Relaxed structures: MnFe3N

A uniaxial stress strained MnFe3N along [110]. Positive strain is tensile. Indices refer to the conventional cell of the ordered crystal (Pm-3m). The atoms and the rest of the lattice relaxed, so that the only stress is the imposed one.

MnFe3N (Pm-3m), spin-polarized, relaxed in PBEsol (VASP):
{"group": "Pm-3m", "cell": {"a": 3.751}, "sites": [["Fe", "3c", 0, 0.5, 0.5], ["Mn", "1a", 0, 0, 0], ["N", "1b", 0.5, 0.5, 0.5]]}

MnFe3N (Pm-3m), -1% uniaxial strain along [110], spin-polarized, relaxed in PBEsol (VASP):
{"group": "Cmmm", "cell": {"a": 5.252, "b": 5.344, "c": 3.755}, "sites": [["Fe", "2b", 0, 0.5, 0], ["Fe", "4f", 0.25, 0.25, 0.5], ["Mn", "2a", 0, 0, 0], ["N", "2c", 0, 0.5, 0.5]]}

MnFe3N (Pm-3m), -3% uniaxial strain along [110], other dimensions held, spin-polarized, relaxed in PBEsol (VASP) (doubtful):
{"group": "Cmmm", "cell": {"a": 5.146, "b": 5.305, "c": 3.751}, "sites": [["Fe", "2b", 0, 0.5, 0], ["Fe", "4f", 0.25, 0.25, 0.5], ["Mn", "2a", 0, 0, 0], ["N", "2c", 0, 0.5, 0.5]]}
